Relaxed structures: Pb5Zn5Se8Te2

In Pb5Zn5Se8Te2, one Se atom in 16 (site 8 of 8) was replaced by S or As. All runs used one cell of 40 atoms, in which the atoms and the lattice relaxed.

Pb5Zn5Se8Te2 (P1), relaxed in r2SCAN:
40
Lattice="-0.0001 8.2651 0.0001 2.4011 -0.0001 -9.9709 -12.9496 -2.0663 -7.9028" pbc="T T T"
Se -7.546 2.066 -14.337
Se -7.546 6.199 -14.337
Zn -8.659 0 -13.722
Zn -8.659 4.132 -13.722
Te -3.921 0 -13.434
Te -3.921 4.132 -13.434
Se -10.686 0 -12.486
Se -10.686 4.133 -12.486
Pb -5.778 2.066 -12.145
Pb -5.778 6.199 -12.145
Se -0.699 2.066 -10.937
Se -0.699 6.199 -10.937
Pb -2.572 0 -10.695
Pb -2.573 4.132 -10.695
Zn -9.7 0 -10.187
Se -8.334 2.066 -10.188
Zn -9.7 4.133 -10.187
Se -8.334 6.199 -10.188
Se -10.989 0 -8.116
Pb -12.898 2.066 -8.091
Se -10.989 4.133 -8.116
Pb -12.898 6.199 -8.091
Te -5.541 0 -7.956
Te -5.541 4.132 -7.956
Pb -1.76 2.066 -7.609
Pb -1.76 6.199 -7.609
Pb -7.692 2.066 -7.461
Pb -7.692 6.199 -7.461
Se 0.07 0 -7.158
Se 0.07 4.132 -7.158
Zn -4.559 0.001 -5.55
Zn -4.559 4.133 -5.55
Se -3.259 2.067 -5.139
Se -3.259 6.199 -5.139
Zn 0.954 0 -4.901
Zn 0.954 4.133 -4.901
Zn -1.925 2.066 -3.117
Zn -1.925 6.199 -3.117
Se -0.593 0 -3.017
Se -0.593 4.132 -3.017

Pb5Zn5Se8Te2 (started in P1), relaxed in PBEsol (doubtful: it relaxed to a cell whose proportions differ from the given one's by over 8%):
{"group": "Cm", "cell": {"a": 29.696, "b": 4.12, "c": 10.044, "beta": 108.28}, "sites": [["Pb", "2a", 0.0024, 0, 0.9856], ["Pb", "2a", 0.126, 0.5, 0.4318], ["Pb", "2a", 0.1678, 0, 0.2064], ["Pb", "2a", 0.2885, 0.5, 0.265], ["Pb", "2a", 0.3257, 0.5, 0.7678], ["Se", "2a", 0.0434, 0, 0.7596], ["Se", "2a", 0.0589, 0, 0.3602], ["Se", "2a", 0.1053, 0.5, 0.0787], ["Se", "2a", 0.1542, 0.5, 0.7299], ["Se", "2a", 0.362, 0.5, 0.1427], ["Se", "2a", 0.3665, 0.5, 0.5521], ["Se", "2a", 0.4352, 0, 0.8812], ["Se", "2a", 0.4615, 0, 0.4657], ["Te", "2a", 0.2376, 0, 0.0452], ["Te", "2a", 0.2553, 0, 0.6034], ["Zn", "2a", 0.0085, 0, 0.5064], ["Zn", "2a", 0.0893, 0.5, 0.8254], ["Zn", "2a", 0.2019, 0, 0.7632], ["Zn", "2a", 0.3974, 0, 0.253], ["Zn", "2a", 0.413, 0, 0.6268]]}

S substituting for Se (site 8 of 8) in Pb5Zn5Se8Te2 (P1), 1 in 16, relaxed in r2SCAN:
40
Lattice="0.0001 8.23 -0.0001 2.3609 0.0001 -9.9373 -13.0059 -2.0575 -7.9395" pbc="T T T"
Se -7.58 2.058 -14.301
S -7.609 6.173 -14.181
Zn -8.663 -0.054 -13.714
Zn -8.662 4.169 -13.713
Te -3.993 -0.006 -13.414
Te -3.995 4.122 -13.414
Se -10.721 -0.007 -12.516
Se -10.721 4.122 -12.516
Pb -5.832 2.057 -12.1
Pb -5.865 6.173 -12.116
Se -0.764 2.06 -10.947
Se -0.756 6.17 -10.941
Pb -2.634 -0.003 -10.684
Pb -2.639 4.118 -10.682
Zn -9.785 0 -10.19
Se -8.413 2.058 -10.184
Zn -9.785 4.115 -10.19
Se -8.412 6.172 -10.161
Se -11.09 0 -8.127
Se -11.091 4.115 -8.127
Te -5.617 -0.006 -7.961
Te -5.62 4.121 -7.961
Pb -1.759 2.06 -7.621
Pb -1.759 6.171 -7.62
Pb -7.768 2.056 -7.457
Pb -7.774 6.174 -7.432
Se 0.074 0 -7.16
Se 0.08 4.115 -7.164
Zn -4.598 0 -5.571
Zn -4.601 4.115 -5.571
Se -3.289 2.059 -5.167
Se -3.288 6.172 -5.165
Zn 0.962 0 -4.902
Zn 0.981 4.115 -4.911
Zn -1.939 2.062 -3.157
Zn -1.938 6.168 -3.155
Se -0.608 0 -3.043
Se -0.594 4.115 -3.05
Pb -0.002 0 -0.202
Pb -0.001 4.115 -0.202

S substituting for Se (site 8 of 8) in Pb5Zn5Se8Te2 (P1), 1 in 16, relaxed in PBEsol (doubtful: it relaxed to a cell whose proportions differ from the given one's by over 8%):
40
Lattice="-0.0006 8.1986 0.0003 2.2748 -0.0006 -9.7441 -12.7231 -2.049 -7.8306" pbc="T T T"
Se -7.254 2.05 -14.004
S -7.292 6.149 -13.904
Zn -8.365 -0.057 -13.492
Zn -8.365 4.156 -13.491
Te -3.896 -0.005 -13.056
Te -3.9 4.103 -13.056
Se -10.488 -0.007 -12.422
Se -10.488 4.108 -12.422
Pb -5.678 2.048 -11.672
Pb -5.71 6.149 -11.705
Se -0.641 2.052 -10.668
Se -0.631 6.146 -10.66
Pb -2.515 -0.004 -10.386
Pb -2.521 4.103 -10.384
Zn -9.67 0 -10.074
Se -8.313 2.051 -10.077
Zn -9.671 4.102 -10.073
Se -8.312 6.15 -10.046
Se -10.85 0.002 -7.948
Te -5.605 -0.009 -7.867
Se -10.852 4.099 -7.948
Te -5.611 4.108 -7.866
Pb -1.841 2.051 -7.533
Pb -1.843 6.146 -7.53
Pb -7.761 2.047 -7.339
Pb -7.773 6.151 -7.305
Se 0.019 -0.001 -7.159
Se 0.026 4.099 -7.16
Zn -4.584 0 -5.493
Zn -4.587 4.098 -5.493
Se -3.291 2.051 -5.075
Se -3.292 6.147 -5.072
Zn 0.937 0 -4.934
Zn 0.96 4.099 -4.942
Zn -1.876 2.054 -3.13
Zn -1.877 6.144 -3.128
Se -0.565 0 -3.036
Se -0.549 4.099 -3.042
Pb -0.071 0.001 -0.181
Pb -0.073 4.098 -0.18

As substituting for Se (site 8 of 8) in Pb5Zn5Se8Te2 (P1), 1 in 16, relaxed in r2SCAN:
40
Lattice="-0.0003 8.3185 0.0003 2.2385 -0.0003 -9.9177 -12.9242 -2.0796 -8.0646" pbc="T T T"
As -7.478 6.239 -14.596
Se -7.541 2.079 -14.424
Zn -8.616 -0.051 -13.999
Zn -8.615 4.21 -13.999
Te -4.002 0.021 -13.316
Te -4.004 4.137 -13.317
Se -10.641 -0.01 -12.689
Se -10.639 4.169 -12.688
Pb -5.938 6.239 -12.248
Pb -5.942 2.079 -12.121
Se -0.831 2.08 -10.914
Se -0.842 6.237 -10.931
Pb -2.7 -0.003 -10.613
Pb -2.703 4.162 -10.613
Zn -9.786 -0.006 -10.347
Se -8.449 2.079 -10.274
Zn -9.785 4.165 -10.345
Se -8.443 6.24 -10.171
Se -11.077 0.014 -8.272
Se -11.072 4.146 -8.268
Te -5.79 0.012 -7.849
Te -5.791 4.147 -7.848
Pb -1.738 2.083 -7.631
Pb -1.751 6.235 -7.626
Pb -7.992 2.079 -7.497
Pb -7.915 6.239 -7.392
Se 0.068 -0.004 -7.171
Se 0.079 4.163 -7.171
Zn -4.608 0.014 -5.534
Zn -4.608 4.145 -5.532
Se -3.28 2.079 -5.19
Se -3.308 6.239 -5.193
Zn 0.974 -0.001 -4.913
Zn 0.994 4.16 -4.916
Zn -1.931 2.078 -3.175
Zn -1.939 6.24 -3.193
Se -0.615 -0.003 -3.067
Se -0.615 4.162 -3.085
Pb -0.048 -0.002 -0.202
Pb -0.075 4.161 -0.224

As substituting for Se (site 8 of 8) in Pb5Zn5Se8Te2 (P1), 1 in 16, relaxed in PBEsol (doubtful: it relaxed to a cell whose proportions differ from the given one's by over 8%):
40
Lattice="-0.0013 8.2888 0.0012 2.208 -0.0016 -9.7817 -12.5566 -2.0715 -7.911" pbc="T T T"
As -7.161 6.217 -14.394
Se -7.152 2.072 -14.142
Zn -8.272 -0.037 -13.799
Zn -8.272 4.182 -13.8
Te -3.828 0.031 -13.043
Te -3.828 4.11 -13.044
Se -10.331 -0.008 -12.561
Se -10.329 4.154 -12.558
Pb -5.723 6.214 -11.979
Pb -5.69 2.071 -11.743
Se -0.641 2.07 -10.664
Se -0.646 6.215 -10.682
Pb -2.516 -0.008 -10.372
Pb -2.517 4.149 -10.373
Zn -9.545 -0.015 -10.217
Se -8.242 2.073 -10.155
Zn -9.544 4.162 -10.214
Se -8.209 6.219 -10.06
Se -10.693 0.012 -8.063
Se -10.686 4.135 -8.057
Te -5.673 0.032 -7.767
Te -5.672 4.11 -7.766
Pb -1.81 2.075 -7.547
Pb -1.827 6.211 -7.54
Pb -7.901 2.071 -7.365
Pb -7.763 6.214 -7.275
Se 0.021 -0.007 -7.177
Se 0.032 4.15 -7.172
Zn -4.531 0.019 -5.458
Zn -4.53 4.123 -5.456
Se -3.221 2.07 -5.077
Se -3.265 6.217 -5.081
Zn 0.943 -0.001 -4.948
Zn 0.96 4.145 -4.943
Zn -1.836 2.068 -3.106
Zn -1.852 6.22 -3.131
Se -0.539 -0.005 -3.024
Se -0.547 4.149 -3.04
Pb -0.061 -0.002 -0.153
Pb -0.086 4.147 -0.177
